Relaxed structures: Cu6Ir3Pt

Biaxial strain was applied to Cu6Ir3Pt in the (0001) plane. Positive strain is tensile. Indices refer to the conventional cell of the ordered crystal (P-6m2). The atoms and the rest of the lattice relaxed, so that the only stress is the imposed one.

Cu6Ir3Pt (P-6m2), relaxed in PBEsol:
{"group": "P-6m2", "cell": {"a": 2.648, "c": 21.178}, "sites": [["Cu", "2g", 0, 0, 0.2107], ["Cu", "2g", 0, 0, 0.3988], ["Cu", "2h", "1/3", "2/3", 0.3047], ["Ir", "1d", "1/3", "2/3", 0.5], ["Ir", "2h", "1/3", "2/3", 0.1098], ["Pt", "1a", 0, 0, 0]]}

Cu6Ir3Pt (P-6m2), -2.4% biaxial strain in the (0001) plane, relaxed in PBEsol:
{"group": "P-6m2", "cell": {"a": 2.584, "c": 21.61}, "sites": [["Cu", "2g", 0, 0, 0.2114], ["Cu", "2g", 0, 0, 0.3987], ["Cu", "2h", "1/3", "2/3", 0.3051], ["Ir", "1d", "1/3", "2/3", 0.5], ["Ir", "2h", "1/3", "2/3", 0.1107], ["Pt", "1a", 0, 0, 0]]}

Cu6Ir3Pt (P-6m2), -1.2% biaxial strain in the (0001) plane, relaxed in PBEsol:
{"group": "P-6m2", "cell": {"a": 2.616, "c": 21.387}, "sites": [["Cu", "2g", 0, 0, 0.211], ["Cu", "2g", 0, 0, 0.3987], ["Cu", "2h", "1/3", "2/3", 0.3049], ["Ir", "1d", "1/3", "2/3", 0.5], ["Ir", "2h", "1/3", "2/3", 0.1102], ["Pt", "1a", 0, 0, 0]]}

Cu6Ir3Pt (P-6m2), +1.2% biaxial strain in the (0001) plane, relaxed in PBEsol:
{"group": "P-6m2", "cell": {"a": 2.68, "c": 20.98}, "sites": [["Cu", "2g", 0, 0, 0.2105], ["Cu", "2g", 0, 0, 0.3988], ["Cu", "2h", "1/3", "2/3", 0.3046], ["Ir", "1d", "1/3", "2/3", 0.5], ["Ir", "2h", "1/3", "2/3", 0.1095], ["Pt", "1a", 0, 0, 0]]}

Cu6Ir3Pt (P-6m2), +2.4% biaxial strain in the (0001) plane, relaxed in PBEsol:
{"group": "P-6m2", "cell": {"a": 2.711, "c": 20.774}, "sites": [["Cu", "2g", 0, 0, 0.2103], ["Cu", "2g", 0, 0, 0.3988], ["Cu", "2h", "1/3", "2/3", 0.3045], ["Ir", "1d", "1/3", "2/3", 0.5], ["Ir", "2h", "1/3", "2/3", 0.1092], ["Pt", "1a", 0, 0, 0]]}

Cu6Ir3Pt (P-6m2), +2.4% biaxial strain in the (0001) plane, other dimensions held, relaxed in PBEsol:
{"group": "P-6m2", "cell": {"a": 2.711, "c": 21.178}, "sites": [["Cu", "2g", 0, 0, 0.2093], ["Cu", "2g", 0, 0, 0.3991], ["Cu", "2h", "1/3", "2/3", 0.3042], ["Ir", "1d", "1/3", "2/3", 0.5], ["Ir", "2h", "1/3", "2/3", 0.1086], ["Pt", "1a", 0, 0, 0]]}
